Relaxed structures: ZnF2

Shear strain was applied to ZnF2 between [001] and [100]. The strain is the decrease of the right angle between them, in hundredths of a radian. Only the atoms relaxed in the strained cells.

ZnF2 (P42/mnm), relaxed in PBE (our DFT code):
{"group": "P4_2/mnm", "cell": {"a": 4.801, "c": 3.175}, "sites": [["F", "4f", 0.1956, 0.8044, 0.5], ["Zn", "2a", 0, 0, 0]]}

ZnF2 (P42/mnm), relaxed in PBE+D3(BJ) (VASP):
{"group": "P4_2/mnm", "cell": {"a": 4.76, "c": 3.179}, "sites": [["F", "4f", 0.1964, 0.8036, 0.5], ["Zn", "2a", 0, 0, 0]]}

ZnF2 (P42/mnm), +0.75% shear strain between [001] and [100], relaxed in PBE (our DFT code):
{"group": "P2_1/c", "cell": {"a": 3.175, "b": 4.801, "c": 5.736, "beta": 123.17}, "sites": [["F", "4e", 0.3049, 0.6956, 0.3044], ["Zn", "2a", 0, 0, 0]]}

ZnF2 (P42/mnm), +0.75% shear strain between [001] and [100], relaxed in PBE+D3(BJ) (VASP):
{"group": "P2_1/c", "cell": {"a": 3.178, "b": 4.76, "c": 5.704, "beta": 123.44}, "sites": [["F", "4e", 0.3044, 0.6964, 0.3036], ["Zn", "2a", 0, 0, 0]]}

ZnF2 (P42/mnm), +1.5% shear strain between [001] and [100], relaxed in PBE (our DFT code):
{"group": "P2_1/c", "cell": {"a": 3.175, "b": 4.801, "c": 5.716, "beta": 122.87}, "sites": [["F", "4e", 0.3055, 0.6955, 0.3043], ["Zn", "2a", 0, 0, 0]]}

ZnF2 (P42/mnm), +1.5% shear strain between [001] and [100], relaxed in PBE+D3(BJ) (VASP):
{"group": "P2_1/c", "cell": {"a": 3.179, "b": 4.76, "c": 5.684, "beta": 123.14}, "sites": [["F", "4e", 0.3051, 0.6962, 0.3034], ["Zn", "2a", 0, 0, 0]]}

ZnF2 (P42/mnm), +2.25% shear strain between [001] and [100], relaxed in PBE (our DFT code):
{"group": "P2_1/c", "cell": {"a": 3.175, "b": 4.801, "c": 5.696, "beta": 122.57}, "sites": [["F", "4e", 0.3059, 0.6954, 0.3041], ["Zn", "2a", 0, 0, 0]]}

ZnF2 (P42/mnm), +2.25% shear strain between [001] and [100], relaxed in PBE+D3(BJ) (VASP):
{"group": "P2_1/c", "cell": {"a": 3.179, "b": 4.76, "c": 5.664, "beta": 122.84}, "sites": [["F", "4e", 0.3057, 0.696, 0.3031], ["Zn", "2a", 0, 0, 0]]}

ZnF2 (P42/mnm), +2.25% shear strain between [001] and [100], relaxed in r2SCAN (our DFT code):
{"group": "P2_1/c", "cell": {"a": 3.127, "b": 4.703, "c": 5.589, "beta": 122.72}, "sites": [["F", "4e", 0.3054, 0.6964, 0.3027], ["Zn", "2a", 0, 0, 0]]}
